Relaxed structures: TaNbRu5Co

In TaNbRu5Co, one Co atom in 4 was replaced by Fe, Ni or Pt. All runs used one cell of 32 atoms, in which the atoms and the lattice relaxed.

TaNbRu5Co (P4/mmm), relaxed in PBEsol:
{"group": "P4/mmm", "cell": {"a": 3.826, "c": 7.58}, "sites": [["Co", "1b", 0, 0, 0.5], ["Nb", "1c", 0.5, 0.5, 0], ["Ru", "1a", 0, 0, 0], ["Ru", "4i", 0, 0.5, 0.2558], ["Ta", "1d", 0.5, 0.5, 0.5]]}

TaNbRu5Co (P4/mmm), relaxed in HSE06:
{"group": "P4/mmm", "cell": {"a": 3.817, "c": 7.605}, "sites": [["Co", "1b", 0, 0, 0.5], ["Nb", "1c", 0.5, 0.5, 0], ["Ru", "1a", 0, 0, 0], ["Ru", "4i", 0, 0.5, 0.2565], ["Ta", "1d", 0.5, 0.5, 0.5]]}

TaNbRu5Co (P4/mmm), relaxed in HISS:
{"group": "P4/mmm", "cell": {"a": 3.805, "c": 7.578}, "sites": [["Co", "1b", 0, 0, 0.5], ["Nb", "1c", 0.5, 0.5, 0], ["Ru", "1a", 0, 0, 0], ["Ru", "4i", 0, 0.5, 0.2577], ["Ta", "1d", 0.5, 0.5, 0.5]]}

Fe substituting for Co in TaNbRu5Co (P4/mmm), 1 in 4, spin-polarized, relaxed in PBEsol:
{"group": "I4/mmm", "cell": {"a": 7.664, "c": 15.148}, "sites": [["Co", "2b", 0, 0, 0.5], ["Co", "4c", 0, 0.5, 0], ["Fe", "2a", 0, 0, 0], ["Nb", "8f", 0.25, 0.25, 0.25], ["Ru", "4d", 0, 0.5, 0.25], ["Ru", "4e", 0, 0, 0.2484], ["Ru", "16n", 0, 0.2497, 0.3774], ["Ru", "16n", 0, 0.2506, 0.1215], ["Ta", "8h", 0.2472, 0.2472, 0.5]]}

Fe substituting for Co in TaNbRu5Co (P4/mmm), 1 in 4, spin-polarized, relaxed in r2SCAN (doubtful):
{"group": "I4/mmm", "cell": {"a": 7.809, "c": 14.971}, "sites": [["Co", "2b", 0, 0, 0.5], ["Co", "4c", 0, 0.5, 0], ["Fe", "2a", 0, 0, 0], ["Nb", "8f", 0.25, 0.25, 0.25], ["Ru", "4d", 0, 0.5, 0.25], ["Ru", "4e", 0, 0, 0.2461], ["Ru", "16n", 0, 0.2483, 0.3763], ["Ru", "16n", 0, 0.252, 0.1191], ["Ta", "8h", 0.2408, 0.2408, 0.5]]}

Fe substituting for Co in TaNbRu5Co (P4/mmm), 1 in 4, spin-polarized, relaxed in HSE06 (doubtful):
{"group": "I4/mmm", "cell": {"a": 7.844, "c": 14.801}, "sites": [["Co", "2b", 0, 0, 0.5], ["Co", "4c", 0, 0.5, 0], ["Fe", "2a", 0, 0, 0], ["Nb", "8f", 0.25, 0.25, 0.25], ["Ru", "4d", 0, 0.5, 0.25], ["Ru", "4e", 0, 0, 0.2546], ["Ru", "16n", 0, 0.2478, 0.1243], ["Ru", "16n", 0, 0.2534, 0.3779], ["Ta", "8h", 0.2498, 0.2498, 0]]}

Ni substituting for Co in TaNbRu5Co (P4/mmm), 1 in 4, relaxed in PBEsol:
{"group": "I4/mmm", "cell": {"a": 7.66, "c": 15.142}, "sites": [["Co", "2b", 0, 0, 0.5], ["Co", "4c", 0, 0.5, 0], ["Nb", "8f", 0.25, 0.25, 0.25], ["Ni", "2a", 0, 0, 0], ["Ru", "4d", 0, 0.5, 0.25], ["Ru", "4e", 0, 0, 0.2498], ["Ru", "16n", 0, 0.2496, 0.3781], ["Ru", "16n", 0, 0.2505, 0.1224], ["Ta", "8h", 0.2491, 0.2491, 0.5]]}

Ni substituting for Co in TaNbRu5Co (P4/mmm), 1 in 4, relaxed in r2SCAN:
{"group": "I4/mmm", "cell": {"a": 7.7, "c": 15.201}, "sites": [["Co", "2b", 0, 0, 0.5], ["Co", "4c", 0, 0.5, 0], ["Nb", "8f", 0.25, 0.25, 0.25], ["Ni", "2a", 0, 0, 0], ["Ru", "4d", 0, 0.5, 0.25], ["Ru", "4e", 0, 0, 0.2499], ["Ru", "16n", 0, 0.2497, 0.3785], ["Ru", "16n", 0, 0.2505, 0.1221], ["Ta", "8h", 0.2491, 0.2491, 0.5]]}

Ni substituting for Co in TaNbRu5Co (P4/mmm), 1 in 4, relaxed in HSE06:
{"group": "I4/mmm", "cell": {"a": 7.658, "c": 15.133}, "sites": [["Co", "2b", 0, 0, 0.5], ["Co", "4c", 0, 0.5, 0], ["Nb", "8f", 0.25, 0.25, 0.25], ["Ni", "2a", 0, 0, 0], ["Ru", "4d", 0, 0.5, 0.25], ["Ru", "4e", 0, 0, 0.2502], ["Ru", "16n", 0, 0.2502, 0.3783], ["Ru", "16n", 0, 0.2507, 0.1222], ["Ta", "8h", 0.2489, 0.2489, 0.5]]}

Ni substituting for Co in TaNbRu5Co (P4/mmm), 1 in 4, relaxed in HISS:
{"group": "I4/mmm", "cell": {"a": 7.636, "c": 15.073}, "sites": [["Co", "2b", 0, 0, 0.5], ["Co", "4c", 0, 0.5, 0], ["Nb", "8f", 0.25, 0.25, 0.25], ["Ni", "2a", 0, 0, 0], ["Ru", "4d", 0, 0.5, 0.25], ["Ru", "4e", 0, 0, 0.2511], ["Ru", "16n", 0, 0.25, 0.1217], ["Ru", "16n", 0, 0.2503, 0.379], ["Ta", "8h", 0.2492, 0.2492, 0.5]]}

Pt substituting for Co in TaNbRu5Co (P4/mmm), 1 in 4, relaxed in PBEsol:
{"group": "I4/mmm", "cell": {"a": 7.675, "c": 15.228}, "sites": [["Co", "2b", 0, 0, 0.5], ["Co", "4c", 0, 0.5, 0], ["Nb", "8f", 0.25, 0.25, 0.25], ["Pt", "2a", 0, 0, 0], ["Ru", "4d", 0, 0.5, 0.25], ["Ru", "4e", 0, 0, 0.2492], ["Ru", "16n", 0, 0.2494, 0.3776], ["Ru", "16n", 0, 0.2546, 0.124], ["Ta", "8h", 0.2459, 0.2459, 0.5]]}

Pt substituting for Co in TaNbRu5Co (P4/mmm), 1 in 4, relaxed in r2SCAN:
{"group": "I4/mmm", "cell": {"a": 7.712, "c": 15.301}, "sites": [["Co", "2b", 0, 0, 0.5], ["Co", "4c", 0, 0.5, 0], ["Nb", "8f", 0.25, 0.25, 0.25], ["Pt", "2a", 0, 0, 0], ["Ru", "4d", 0, 0.5, 0.25], ["Ru", "4e", 0, 0, 0.2492], ["Ru", "16n", 0, 0.2494, 0.378], ["Ru", "16n", 0, 0.2549, 0.1238], ["Ta", "8h", 0.2459, 0.2459, 0.5]]}

Pt substituting for Co in TaNbRu5Co (P4/mmm), 1 in 4, relaxed in HSE06:
{"group": "I4/mmm", "cell": {"a": 7.664, "c": 15.255}, "sites": [["Co", "2b", 0, 0, 0.5], ["Co", "4c", 0, 0.5, 0], ["Nb", "8f", 0.25, 0.25, 0.25], ["Pt", "2a", 0, 0, 0], ["Ru", "4d", 0, 0.5, 0.25], ["Ru", "4e", 0, 0, 0.2487], ["Ru", "16n", 0, 0.2501, 0.3778], ["Ru", "16n", 0, 0.2556, 0.1238], ["Ta", "8h", 0.2452, 0.2452, 0.5]]}

Pt substituting for Co in TaNbRu5Co (P4/mmm), 1 in 4, relaxed in HISS:
{"group": "I4/mmm", "cell": {"a": 7.637, "c": 15.21}, "sites": [["Co", "2b", 0, 0, 0.5], ["Co", "4c", 0, 0.5, 0], ["Nb", "8f", 0.25, 0.25, 0.25], ["Pt", "2a", 0, 0, 0], ["Ru", "4d", 0, 0.5, 0.25], ["Ru", "4e", 0, 0, 0.2482], ["Ru", "16n", 0, 0.2494, 0.3782], ["Ru", "16n", 0, 0.2558, 0.1233], ["Ta", "8h", 0.2449, 0.2449, 0.5]]}
